Relaxed structures: BeHg3S4

Films of BeHg3S4 with (100) faces were cut to different thicknesses. Each has the bulk's composition, and bare surfaces. Indices refer to the conventional cell of the ordered crystal (I-42m). The in-plane lattice was held at the bulk's, and all atoms relaxed.

BeHg3S4 (I-42m), relaxed in HSE06:
{"group": "I-42m", "cell": {"a": 5.651, "c": 11.189}, "sites": [["Be", "2b", 0, 0, 0.5], ["Hg", "2a", 0, 0, 0], ["Hg", "4d", 0, 0.5, 0.25], ["S", "8i", 0.2169, 0.2169, 0.6103]]}

BeHg3S4 (I-42m), relaxed in PBEsol:
{"group": "I-42m", "cell": {"a": 5.609, "c": 11.112}, "sites": [["Be", "2b", 0, 0, 0.5], ["Hg", "2a", 0, 0, 0], ["Hg", "4d", 0, 0.5, 0.25], ["S", "8i", 0.2169, 0.2169, 0.6102]]}

BeHg3S4 (I-42m), relaxed in r2SCAN+D3(BJ):
{"group": "I-42m", "cell": {"a": 5.632, "c": 11.126}, "sites": [["Be", "2b", 0, 0, 0.5], ["Hg", "2a", 0, 0, 0], ["Hg", "4d", 0, 0.5, 0.25], ["S", "8i", 0.2163, 0.2163, 0.61]]}

The (100) surface of BeHg3S4 (I-42m), 5.6 Å film, relaxed in HSE06:
16
Lattice="5.6505 0 0 0 11.1885 0 0 0 18.2376" pbc="T T F"
S 1.928 1.338 6.02
S 3.723 9.851 6.02
Hg 5.623 1.777 7.139
Hg 0.028 9.411 7.139
Be 2.825 0 7.325
Hg 2.825 5.594 8.633
S 3.86 1.365 8.763
S 1.79 9.824 8.763
S 1.035 4.23 9.475
S 4.615 6.959 9.475
Hg 0 0 9.605
Be 0 5.594 10.913
Hg 2.797 3.817 11.098
Hg 2.853 7.372 11.098
S 4.753 4.257 12.218
S 0.898 6.932 12.218

The (100) surface of BeHg3S4 (I-42m), 5.6 Å film, relaxed in PBEsol:
16
Lattice="5.609 0 0 0 11.1124 0 0 0 18.2376" pbc="T T F"
S 1.944 1.353 6.265
S 3.665 9.76 6.265
Hg 0.008 1.763 7.426
Hg 5.601 9.35 7.426
Be 2.804 0 7.567
Hg 2.804 5.556 8.364
S 3.802 1.348 8.974
S 1.807 9.764 8.974
S 0.997 4.208 9.264
S 4.612 6.904 9.264
Hg 0 0 9.873
Be 0 5.556 10.67
Hg 2.812 3.794 10.811
Hg 2.797 7.319 10.811
S 4.749 4.204 11.973
S 0.86 6.909 11.973

The (100) surface of BeHg3S4 (I-42m), 5.6 Å film, relaxed in r2SCAN:
16
Lattice="5.6611 0 0 0 11.1889 0 0 0 18.2376" pbc="T T F"
S 1.947 1.361 6.18
S 3.714 9.828 6.18
Hg 5.659 1.777 7.332
Hg 0.002 9.412 7.332
Be 2.831 0 7.47
Hg 2.831 5.594 8.439
S 3.851 1.357 8.908
S 1.81 9.832 8.908
S 1.02 4.238 9.33
S 4.641 6.951 9.33
Hg 0 0 9.799
Be 0 5.594 10.767
Hg 2.829 3.817 10.906
Hg 2.832 7.371 10.906
S 4.777 4.233 12.057
S 0.884 6.955 12.057

The (100) surface of BeHg3S4 (I-42m), 5.6 Å film, relaxed in r2SCAN+D3(BJ):
16
Lattice="5.632 0 0 0 11.1258 0 0 0 18.2376" pbc="T T F"
S 1.942 1.367 6.23
S 3.69 9.759 6.23
Hg 5.63 1.783 7.389
Hg 0.002 9.343 7.389
Be 2.816 0 7.518
Hg 2.816 5.563 8.377
S 3.823 1.349 8.958
S 1.809 9.777 8.958
S 1.007 4.214 9.279
S 4.625 6.912 9.279
Hg 0 0 9.861
Be 0 5.563 10.72
Hg 2.814 3.78 10.849
Hg 2.818 7.346 10.849
S 4.758 4.196 12.008
S 0.874 6.929 12.008

The (100) surface of BeHg3S4 (I-42m), 8.4 Å film, relaxed in HSE06:
24
Lattice="5.6505 0 0 0 11.1885 0 0 0 21.0421" pbc="T T F"
S 1.991 1.396 6.135
S 3.66 9.792 6.135
Be 2.825 0 7.361
Hg 0.121 1.745 7.395
Hg 5.53 9.443 7.395
Hg 2.825 5.594 8.712
S 4.008 1.188 8.9
S 1.643 10 8.9
S 1.025 4.223 9.238
S 4.626 6.966 9.238
Hg 0 0 10.521
Hg 2.825 2.776 10.521
Be 0 5.594 10.521
Hg 2.825 8.412 10.521
S 4.626 4.223 11.804
S 1.025 6.966 11.804
S 1.643 1.188 12.142
S 4.008 10 12.142
Hg 2.825 5.594 12.33
Hg 5.53 1.745 13.647
Hg 0.121 9.443 13.647
Be 2.825 0 13.681
S 3.66 1.396 14.907
S 1.991 9.792 14.907

The (100) surface of BeHg3S4 (I-42m), 8.4 Å film, relaxed in PBEsol:
24
Lattice="5.609 0 0 0 11.1124 0 0 0 21.0421" pbc="T T F"
S 1.984 1.377 6.164
S 3.625 9.735 6.164
Be 2.804 0 7.42
Hg 0.132 1.717 7.446
Hg 5.477 9.396 7.446
Hg 2.804 5.556 8.758
S 3.959 1.183 8.919
S 1.65 9.93 8.919
S 0.992 4.183 9.227
S 4.617 6.93 9.227
Hg 0 0 10.521
Hg 2.804 2.794 10.521
Be 0 5.556 10.521
Hg 2.804 8.319 10.521
S 4.617 4.183 11.815
S 0.992 6.93 11.815
S 1.65 1.183 12.123
S 3.959 9.93 12.123
Hg 2.804 5.556 12.284
Be 2.804 0 13.622
Hg 5.477 1.717 13.596
Hg 0.132 9.396 13.596
S 3.625 1.377 14.878
S 1.984 9.735 14.878

The (100) surface of BeHg3S4 (I-42m), 8.4 Å film, relaxed in r2SCAN:
24
Lattice="5.6611 0 0 0 11.1889 0 0 0 21.0421" pbc="T T F"
S 1.993 1.4 6.125
S 3.668 9.789 6.125
Be 2.831 0 7.347
Hg 0.13 1.732 7.407
Hg 5.531 9.456 7.407
Hg 2.831 5.594 8.733
S 4.005 1.187 8.891
S 1.656 10.002 8.891
S 1.013 4.221 9.226
S 4.648 6.968 9.226
Hg 0 0 10.521
Hg 2.831 2.783 10.521
Be 0 5.594 10.521
Hg 2.831 8.406 10.521
S 4.648 4.221 11.816
S 1.013 6.968 11.816
S 1.656 1.187 12.151
S 4.005 10.002 12.151
Hg 2.831 5.594 12.309
Hg 5.531 1.732 13.635
Hg 0.13 9.456 13.635
Be 2.831 0 13.695
S 3.668 1.4 14.917
S 1.993 9.789 14.917

The (100) surface of BeHg3S4 (I-42m), 8.4 Å film, relaxed in r2SCAN+D3(BJ):
24
Lattice="5.632 0 0 0 11.1258 0 0 0 21.0421" pbc="T T F"
S 1.995 1.41 6.135
S 3.637 9.716 6.135
Be 2.816 0 7.356
Hg 0.133 1.736 7.416
Hg 5.499 9.389 7.416
Hg 2.816 5.563 8.724
S 3.983 1.181 8.897
S 1.649 9.945 8.897
S 1.001 4.191 9.225
S 4.631 6.934 9.225
Hg 0 0 10.521
Hg 2.816 2.77 10.521
Be 0 5.563 10.521
Hg 2.816 8.356 10.521
S 4.631 4.191 11.817
S 1.001 6.934 11.817
S 1.649 1.181 12.146
S 3.983 9.945 12.146
Hg 2.816 5.563 12.318
Hg 5.499 1.736 13.626
Hg 0.133 9.389 13.626
Be 2.816 0 13.686
S 3.637 1.41 14.907
S 1.995 9.716 14.907

The (100) surface of BeHg3S4 (I-42m), 11.2 Å film, relaxed in HSE06:
32
Lattice="5.6505 0 0 0 11.1885 0 0 0 23.8466" pbc="T T F"
S 2.001 1.406 6.143
S 3.65 9.782 6.143
Be 2.825 0 7.365
Hg 0.12 1.746 7.39
Hg 5.531 9.442 7.39
Hg 2.825 5.594 8.775
S 4.012 1.179 8.902
S 1.638 10.009 8.902
S 0.985 4.239 9.218
S 4.665 6.95 9.218
Hg 0 0 10.515
Hg 2.731 2.768 10.452
Be 0 5.594 10.544
Hg 2.919 8.421 10.452
S 4.384 4.34 11.712
S 1.267 6.848 11.712
S 1.559 1.254 12.135
S 4.092 9.935 12.135
Be 2.825 0 13.303
Hg 2.825 5.594 13.332
Hg 5.556 2.827 13.395
Hg 0.094 8.362 13.395
S 3.81 1.356 14.628
S 1.84 9.833 14.628
S 1.187 4.415 14.944
S 4.464 6.773 14.944
Hg 0 0 15.071
Hg 2.945 3.848 16.457
Be 0 5.594 16.481
Hg 2.705 7.34 16.457
S 4.826 4.188 17.704
S 0.824 7 17.704

The (100) surface of BeHg3S4 (I-42m), 11.2 Å film, relaxed in PBEsol:
32
Lattice="5.609 0 0 0 11.1124 0 0 0 23.8466" pbc="T T F"
S 1.997 1.393 6.19
S 3.612 9.72 6.19
Be 2.804 0 7.438
Hg 0.134 1.721 7.46
Hg 5.475 9.391 7.46
Hg 2.804 5.556 8.824
S 3.964 1.169 8.937
S 1.645 9.944 8.937
S 0.954 4.198 9.211
S 4.655 6.914 9.211
Hg 0 0 10.53
Hg 2.699 2.77 10.463
Be 0 5.556 10.544
Hg 2.91 8.343 10.463
S 4.354 4.308 11.707
S 1.255 6.804 11.707
S 1.55 1.248 12.139
S 4.059 9.864 12.139
Be 2.804 0 13.302
Hg 2.804 5.556 13.317
Hg 5.503 2.787 13.384
Hg 0.106 8.326 13.384
S 3.758 1.358 14.635
S 1.851 9.754 14.635
S 1.16 4.388 14.909
S 4.449 6.725 14.909
Hg 0 0 15.023
Hg 2.938 3.835 16.386
Be 0 5.556 16.409
Hg 2.671 7.278 16.386
S 4.802 4.163 17.657
S 0.807 6.949 17.657

The (100) surface of BeHg3S4 (I-42m), 11.2 Å film, relaxed in r2SCAN:
32
Lattice="5.6611 0 0 0 11.1889 0 0 0 23.8466" pbc="T T F"
S 2.006 1.412 6.141
S 3.655 9.777 6.141
Be 2.831 0 7.359
Hg 0.13 1.734 7.408
Hg 5.531 9.455 7.408
Hg 2.831 5.594 8.779
S 4.011 1.175 8.901
S 1.65 10.014 8.901
S 0.976 4.236 9.193
S 4.685 6.953 9.193
Hg 2.717 2.766 10.449
Hg 2.944 8.423 10.449
Hg 0 0 10.521
Be 0 5.594 10.526
S 4.394 4.342 11.694
S 1.268 6.847 11.694
S 1.563 1.252 12.153
S 4.098 9.937 12.153
Be 2.831 0 13.32
Hg 2.831 5.594 13.326
Hg 5.548 2.828 13.398
Hg 0.113 8.361 13.398
S 3.806 1.359 14.654
S 1.855 9.83 14.654
S 1.18 4.419 14.945
S 4.481 6.77 14.945
Hg 0 0 15.067
Hg 2.96 3.861 16.438
Hg 2.701 7.328 16.438
Be 0 5.594 16.487
S 4.836 4.183 17.705
S 0.825 7.006 17.705

The (100) surface of BeHg3S4 (I-42m), 11.2 Å film, relaxed in r2SCAN+D3(BJ):
32
Lattice="5.632 0 0 0 11.1258 0 0 0 23.8466" pbc="T T F"
S 2.008 1.423 6.166
S 3.624 9.703 6.166
Be 2.816 0 7.382
Hg 0.131 1.735 7.43
Hg 5.501 9.39 7.43
Hg 2.816 5.563 8.768
S 3.989 1.166 8.92
S 1.643 9.96 8.92
S 0.963 4.206 9.189
S 4.669 6.92 9.189
Hg 0 0 10.535
Hg 2.693 2.752 10.455
Be 0 5.563 10.522
Hg 2.939 8.374 10.455
S 4.371 4.317 11.685
S 1.261 6.809 11.685
S 1.555 1.246 12.162
S 4.077 9.88 12.162
Be 2.816 0 13.325
Hg 2.816 5.563 13.312
Hg 5.509 2.811 13.392
Hg 0.123 8.315 13.392
S 3.779 1.357 14.658
S 1.853 9.769 14.658
S 1.173 4.397 14.926
S 4.459 6.729 14.926
Hg 0 0 15.079
Hg 2.947 3.827 16.417
Hg 2.685 7.298 16.417
Be 0 5.563 16.465
S 4.824 4.14 17.681
S 0.808 6.986 17.681

The (100) surface of BeHg3S4 (I-42m), 14.0 Å film, relaxed in HSE06:
40
Lattice="5.6505 0 0 0 11.1885 0 0 0 26.6511" pbc="T T F"
S 2.013 1.418 6.13
S 3.638 9.77 6.13
Be 2.825 0 7.345
Hg 0.132 1.747 7.379
Hg 5.519 9.442 7.379
Hg 2.825 5.594 8.773
S 4.025 1.173 8.887
S 1.626 10.016 8.887
S 0.986 4.236 9.216
S 4.665 6.952 9.216
Hg 2.759 2.77 10.425
Hg 2.892 8.418 10.425
Hg 0 0 10.528
Be 0 5.594 10.542
S 4.386 4.347 11.716
S 1.265 6.842 11.716
S 1.606 1.245 12.109
S 4.045 9.944 12.109
Be 2.825 0 13.326
Hg 0 2.814 13.326
Hg 2.825 5.594 13.326
Hg 0 8.375 13.326
S 4.045 1.245 14.542
S 1.606 9.944 14.542
S 1.265 4.347 14.935
S 4.386 6.842 14.935
Hg 0 0 16.123
Be 0 5.594 16.109
Hg 2.892 2.77 16.226
Hg 2.759 8.418 16.226
S 4.665 4.236 17.435
S 0.986 6.952 17.435
S 1.626 1.173 17.764
S 4.025 10.016 17.764
Hg 2.825 5.594 17.878
Be 2.825 0 19.306
Hg 5.519 1.747 19.272
Hg 0.132 9.442 19.272
S 3.638 1.418 20.521
S 2.013 9.77 20.521

The (100) surface of BeHg3S4 (I-42m), 14.0 Å film, relaxed in PBEsol:
40
Lattice="5.609 0 0 0 11.1124 0 0 0 26.6511" pbc="T T F"
S 2.011 1.407 6.188
S 3.598 9.706 6.188
Be 2.804 0 7.428
Hg 0.147 1.72 7.459
Hg 5.462 9.392 7.459
Hg 2.804 5.556 8.833
S 3.979 1.161 8.932
S 1.63 9.952 8.932
S 0.954 4.196 9.219
S 4.655 6.916 9.219
Hg 2.729 2.773 10.443
Hg 2.88 8.34 10.443
Hg 0 0 10.56
Be 0 5.556 10.552
S 4.354 4.322 11.725
S 1.255 6.791 11.725
S 1.598 1.243 12.121
S 4.011 9.869 12.121
Be 2.804 0 13.326
Hg 0 2.797 13.326
Hg 2.804 5.556 13.326
Hg 0 8.316 13.326
S 4.011 1.243 14.531
S 1.598 9.869 14.531
S 1.255 4.322 14.926
S 4.354 6.791 14.926
Hg 0 0 16.091
Be 0 5.556 16.099
Hg 2.88 2.773 16.208
Hg 2.729 8.34 16.208
S 4.655 4.196 17.433
S 0.954 6.916 17.433
S 1.63 1.161 17.719
S 3.979 9.952 17.719
Hg 2.804 5.556 17.818
Be 2.804 0 19.223
Hg 5.462 1.72 19.192
Hg 0.147 9.392 19.192
S 3.598 1.407 20.463
S 2.011 9.706 20.463

The (100) surface of BeHg3S4 (I-42m), 14.0 Å film, relaxed in r2SCAN:
40
Lattice="5.6611 0 0 0 11.1889 0 0 0 26.6511" pbc="T T F"
S 2.019 1.426 6.124
S 3.642 9.763 6.124
Be 2.831 0 7.333
Hg 0.143 1.732 7.394
Hg 5.518 9.457 7.394
Hg 2.831 5.594 8.777
S 4.025 1.167 8.882
S 1.636 10.022 8.882
S 0.975 4.234 9.19
S 4.686 6.955 9.19
Hg 2.754 2.773 10.413
Hg 2.907 8.416 10.413
Hg 0 0 10.538
Be 0 5.594 10.526
S 4.394 4.354 11.703
S 1.267 6.835 11.703
S 1.613 1.249 12.116
S 4.048 9.939 12.116
Be 2.831 0 13.326
Hg 0 2.828 13.326
Hg 2.831 5.594 13.326
Hg 0 8.361 13.326
S 4.048 1.249 14.535
S 1.613 9.939 14.535
S 1.267 4.354 14.948
S 4.394 6.835 14.948
Hg 0 0 16.113
Be 0 5.594 16.125
Hg 2.907 2.773 16.238
Hg 2.754 8.416 16.238
S 4.686 4.234 17.461
S 0.975 6.955 17.461
S 1.636 1.167 17.769
S 4.025 10.022 17.769
Hg 2.831 5.594 17.874
Be 2.831 0 19.318
Hg 5.518 1.732 19.257
Hg 0.143 9.457 19.257
S 3.642 1.426 20.527
S 2.019 9.763 20.527

The (100) surface of BeHg3S4 (I-42m), 14.0 Å film, relaxed in r2SCAN+D3(BJ):
40
Lattice="5.632 0 0 0 11.1258 0 0 0 26.6511" pbc="T T F"
S 2.024 1.44 6.154
S 3.608 9.686 6.154
Be 2.816 0 7.359
Hg 0.147 1.736 7.423
Hg 5.485 9.39 7.423
Hg 2.816 5.563 8.774
S 4.006 1.156 8.905
S 1.626 9.97 8.905
S 0.963 4.204 9.194
S 4.669 6.922 9.194
Hg 2.737 2.759 10.422
Hg 2.894 8.367 10.422
Be 0 5.563 10.529
Hg 0 0 10.562
S 4.37 4.333 11.704
S 1.262 6.793 11.704
S 1.606 1.247 12.125
S 4.026 9.879 12.125
Be 2.816 0 13.326
Hg 0 2.821 13.326
Hg 2.816 5.563 13.326
Hg 0 8.305 13.326
S 4.026 1.247 14.526
S 1.606 9.879 14.526
S 1.262 4.333 14.947
S 4.37 6.793 14.947
Hg 0 0 16.089
Be 0 5.563 16.122
Hg 2.894 2.759 16.229
Hg 2.737 8.367 16.229
S 4.669 4.204 17.457
S 0.963 6.922 17.457
S 1.626 1.156 17.746
S 4.006 9.97 17.746
Hg 2.816 5.563 17.878
Hg 5.485 1.736 19.228
Hg 0.147 9.39 19.228
Be 2.816 0 19.292
S 3.608 1.44 20.497
S 2.024 9.686 20.497
